Relaxed structures: PtCu5

A uniaxial stress strained PtCu5 along [001]. Positive strain is tensile. The atoms and the rest of the lattice relaxed, so that the only stress is the imposed one.

PtCu5 (Cmmm), relaxed in PBEsol (GPAW):
{"group": "Cmmm", "cell": {"a": 3.685, "b": 10.783, "c": 3.66}, "sites": [["Cu", "2c", 0, 0.5, 0.5], ["Cu", "4i", 0, 0.3296, 0], ["Cu", "4j", 0, 0.17, 0.5], ["Pt", "2a", 0, 0, 0]]}

PtCu5 (Cmmm), -2% uniaxial strain along [001], relaxed in r2SCAN (VASP):
{"group": "Cmmm", "cell": {"a": 3.716, "b": 10.905, "c": 3.601}, "sites": [["Cu", "2c", 0, 0.5, 0.5], ["Cu", "4i", 0, 0.33, 0], ["Cu", "4j", 0, 0.1706, 0.5], ["Pt", "2a", 0, 0, 0]]}

PtCu5 (Cmmm), -2% uniaxial strain along [001], relaxed in PBEsol (GPAW):
{"group": "Cmmm", "cell": {"a": 3.708, "b": 10.901, "c": 3.587}, "sites": [["Cu", "2c", 0, 0.5, 0.5], ["Cu", "4i", 0, 0.3303, 0], ["Cu", "4j", 0, 0.1704, 0.5], ["Pt", "2a", 0, 0, 0]]}

PtCu5 (Cmmm), -1% uniaxial strain along [001], relaxed in r2SCAN (VASP):
{"group": "Cmmm", "cell": {"a": 3.704, "b": 10.845, "c": 3.638}, "sites": [["Cu", "2c", 0, 0.5, 0.5], ["Cu", "4i", 0, 0.3297, 0], ["Cu", "4j", 0, 0.1704, 0.5], ["Pt", "2a", 0, 0, 0]]}

PtCu5 (Cmmm), -1% uniaxial strain along [001], relaxed in PBEsol (GPAW):
{"group": "Cmmm", "cell": {"a": 3.696, "b": 10.84, "c": 3.623}, "sites": [["Cu", "2c", 0, 0.5, 0.5], ["Cu", "4i", 0, 0.3299, 0], ["Cu", "4j", 0, 0.1702, 0.5], ["Pt", "2a", 0, 0, 0]]}

PtCu5 (Cmmm), +1% uniaxial strain along [001], relaxed in r2SCAN (VASP):
{"group": "Cmmm", "cell": {"a": 3.683, "b": 10.734, "c": 3.711}, "sites": [["Cu", "2c", 0, 0.5, 0.5], ["Cu", "4i", 0, 0.3291, 0], ["Cu", "4j", 0, 0.1699, 0.5], ["Pt", "2a", 0, 0, 0]]}

PtCu5 (Cmmm), +1% uniaxial strain along [001], relaxed in PBEsol (GPAW):
{"group": "Cmmm", "cell": {"a": 3.674, "b": 10.728, "c": 3.696}, "sites": [["Cu", "2c", 0, 0.5, 0.5], ["Cu", "4i", 0, 0.3293, 0], ["Cu", "4j", 0, 0.1697, 0.5], ["Pt", "2a", 0, 0, 0]]}

PtCu5 (Cmmm), +2% uniaxial strain along [001], relaxed in r2SCAN (VASP):
{"group": "Cmmm", "cell": {"a": 3.676, "b": 10.669, "c": 3.748}, "sites": [["Cu", "2c", 0, 0.5, 0.5], ["Cu", "4i", 0, 0.3288, 0], ["Cu", "4j", 0, 0.1698, 0.5], ["Pt", "2a", 0, 0, 0]]}

PtCu5 (Cmmm), +2% uniaxial strain along [001], relaxed in PBEsol (GPAW):
{"group": "Cmmm", "cell": {"a": 3.667, "b": 10.667, "c": 3.733}, "sites": [["Cu", "2c", 0, 0.5, 0.5], ["Cu", "4i", 0, 0.329, 0], ["Cu", "4j", 0, 0.1695, 0.5], ["Pt", "2a", 0, 0, 0]]}

PtCu5 (Cmmm), +2% uniaxial strain along [001], other dimensions held, relaxed in r2SCAN (VASP):
{"group": "Cmmm", "cell": {"a": 3.692, "b": 10.792, "c": 3.748}, "sites": [["Cu", "2c", 0, 0.5, 0.5], ["Cu", "4i", 0, 0.3292, 0], ["Cu", "4j", 0, 0.1696, 0.5], ["Pt", "2a", 0, 0, 0]]}

PtCu5 (Cmmm), +2% uniaxial strain along [001], other dimensions held, relaxed in PBEsol (GPAW):
{"group": "Cmmm", "cell": {"a": 3.685, "b": 10.783, "c": 3.733}, "sites": [["Cu", "2c", 0, 0.5, 0.5], ["Cu", "4i", 0, 0.3293, 0], ["Cu", "4j", 0, 0.1694, 0.5], ["Pt", "2a", 0, 0, 0]]}
